Trigonal HfTiSi4C6 from first principles

HfTiSi4C6 was modelled from TiSi2C3 (P63mc; itself made from SiC by substitution) by making a 1 + 1 superlattice of Ti and Hf (0001) planes (on the ordered crystal's own axes).

r2SCAN: meta-GGA DFT (VASP), gave the structure
HSE06: hybrid DFT (VASP), at the r2SCAN geometry
PBEsol: plane-wave DFT (VASP), relaxed for itself

Computing times, on virtual CPUs of a shared Intel Xeon server
Method | k-points | One run
r2SCAN (VASP) | 9×9×2 | not given
r2SCAN (GPAW) | 9×9×2 | 2.7 min on 8 CPUs
PBEsol (VASP) | 9×9×2 | not given
TPSS (VASP) | 9×9×2 | not given
HSE06 (VASP) | 5×5×1 | not given
One run is the wall time to compute the 12-atom cell from scratch, at fixed geometry with those k-points, plus any analysis of its bands, orbitals and charges, which differs between methods.

A machine-learned potential finds that this structure, once disturbed, distorts and gains at least 41 meV per atom. The formation energy's elemental references include diamond-cubic C. A review of the runs doubts the harmonic-mean electron mass from PBEsol (VASP), PBEsol+SOC (GPAW) and TPSS (VASP), as a threshold in the analysis may have set a very small gap to zero, or decided whether a gap counts as direct.

The crystal is trigonal (P3m1). Its primitive cell in extended XYZ format, in Å:
12
Lattice="3.1818 0 0 -1.5909 2.7555 0 0 0 15.9698" pbc="T T T"
C 0 0 13.871
C 0 0 5.745
C 1.591 0.919 11.392
C 0 1.837 3.254
C 0 1.837 8.915
C 1.591 0.919 0.764
Si 1.591 0.919 13.302
Si 0 1.837 5.163
Si 0 1.837 10.789
Si 1.591 0.919 2.647
Hf 0 0 7.962
Ti 0 0 15.947

Hf has 4 C at 2.07 to 2.22 Å; Ti has 4 C at 2.00 to 2.08 Å; Si has 4 C at 1.87 to 1.93 Å.

Property | r2SCAN | HSE06 | PBEsol
Band gap (eV) | 1.23 | 1.76 | 0.95
Formation energy (eV/atom) | −0.227 | n/a | −0.105
Volume per atom (Å³) | 11.67 | n/a | 11.59
Harmonic-mean electron mass (m_e) | 0.719 | n/a | 0.884
Harmonic-mean hole mass (m_e) | 0.73 | n/a | 0.66

In r2SCAN the gap is nearly direct; the conduction edge is mainly Ti d. PBEsol+SOC in the program GPAW disagrees on the harmonic-mean electron mass, giving 1.146 m_e.

At 0 K, PBEsol finds it unstable, with imaginary vibration at the zone centre (down to 28i cm⁻¹).